Relaxed structures: MgLa2Ge2

One point defect at a time was put into MgLa2Ge2: Mg vacancy; Ge-on-Mg antisite; Ge vacancy. The perfect cell has 30 atoms. Its lattice was held, and the atoms relaxed.

MgLa2Ge2 (P4/mbm), relaxed in r2SCAN:
{"group": "P4/mbm", "cell": {"a": 7.614, "c": 4.51}, "sites": [["Ge", "4h", 0.1182, 0.3818, 0.5], ["La", "4g", 0.1791, 0.6791, 0], ["Mg", "2b", 0, 0, 0.5]]}

A neutral Mg vacancy in MgLa2Ge2 (P4/mbm), 30-atom cell, relaxed in r2SCAN:
{"group": "P4/m", "cell": {"a": 7.614, "c": 13.53}, "sites": [["Ge", "4j", 0.1243, 0.392, 0], ["Ge", "8l", 0.1185, 0.3816, 0.3317], ["La", "4k", 0.1799, 0.6767, 0.5], ["La", "8l", 0.1764, 0.6846, 0.1628], ["Mg", "1c", 0.5, 0.5, 0], ["Mg", "2g", 0, 0, 0.3387], ["Mg", "2h", 0.5, 0.5, 0.3296]]}

A neutral Mg vacancy in MgLa2Ge2 (P4/mbm), 30-atom cell, relaxed in PBEsol:
{"group": "P4/m", "cell": {"a": 7.524, "c": 13.345}, "sites": [["Ge", "4j", 0.1247, 0.3893, 0], ["Ge", "8l", 0.1198, 0.3802, 0.3317], ["La", "4k", 0.1794, 0.6757, 0.5], ["La", "8l", 0.1754, 0.684, 0.1632], ["Mg", "1c", 0.5, 0.5, 0], ["Mg", "2g", 0, 0, 0.3406], ["Mg", "2h", 0.5, 0.5, 0.3296]]}

A neutral Ge-on-Mg antisite in MgLa2Ge2 (P4/mbm), 30-atom cell, relaxed in r2SCAN:
{"group": "P4/m", "cell": {"a": 7.614, "c": 13.53}, "sites": [["Ge", "1a", 0, 0, 0], ["Ge", "4j", 0.1243, 0.3888, 0], ["Ge", "8l", 0.1179, 0.38, 0.3321], ["La", "4k", 0.1818, 0.6736, 0.5], ["La", "8l", 0.1751, 0.6837, 0.1642], ["Mg", "1c", 0.5, 0.5, 0], ["Mg", "2g", 0, 0, 0.3499], ["Mg", "2h", 0.5, 0.5, 0.3283]]}

A neutral Ge-on-Mg antisite in MgLa2Ge2 (P4/mbm), 30-atom cell, relaxed in PBEsol:
{"group": "P4/m", "cell": {"a": 7.524, "c": 13.345}, "sites": [["Ge", "1a", 0, 0, 0], ["Ge", "4j", 0.1246, 0.3862, 0], ["Ge", "8l", 0.1195, 0.3795, 0.3322], ["La", "4k", 0.1809, 0.6734, 0.5], ["La", "8l", 0.1738, 0.6837, 0.1644], ["Mg", "1c", 0.5, 0.5, 0], ["Mg", "2g", 0, 0, 0.3489], ["Mg", "2h", 0.5, 0.5, 0.3284]]}

A neutral Ge vacancy in MgLa2Ge2 (P4/mbm), 30-atom cell, relaxed in r2SCAN:
{"group": "Amm2", "cell": {"a": 13.53, "b": 10.768, "c": 10.768}, "sites": [["Ge", "2a", 0, 0, 0.1154], ["Ge", "4c", 0.3293, 0, 0.8814], ["Ge", "4c", 0.333, 0, 0.1185], ["Ge", "4d", 0, 0.1176, 0.5014], ["Ge", "8f", 0.3326, 0.1184, 0.5032], ["La", "2b", 0.5, 0, 0.3216], ["La", "2b", 0.5, 0, 0.6807], ["La", "4c", 0.1674, 0, 0.6766], ["La", "4c", 0.1677, 0, 0.3209], ["La", "4e", 0.5, 0.1785, 0], ["La", "8f", 0.1665, 0.1791, 0.0012], ["Mg", "4d", 0, 0.2339, 0.2435], ["Mg", "8f", 0.3339, 0.2494, 0.7498]]}

A neutral Ge vacancy in MgLa2Ge2 (P4/mbm), 30-atom cell, relaxed in PBEsol:
{"group": "Amm2", "cell": {"a": 13.345, "b": 10.641, "c": 10.641}, "sites": [["Ge", "2a", 0, 0, 0.1128], ["Ge", "4c", 0.3299, 0, 0.8802], ["Ge", "4c", 0.3329, 0, 0.1197], ["Ge", "4d", 0, 0.1188, 0.5013], ["Ge", "8f", 0.3327, 0.1195, 0.5031], ["La", "2b", 0.5, 0, 0.3224], ["La", "2b", 0.5, 0, 0.6803], ["La", "4c", 0.1675, 0, 0.6768], ["La", "4c", 0.1676, 0, 0.3216], ["La", "4e", 0.5, 0.1778, 0], ["La", "8f", 0.1669, 0.1785, 0.0012], ["Mg", "4d", 0, 0.2354, 0.2435], ["Mg", "8f", 0.3337, 0.2497, 0.7501]]}
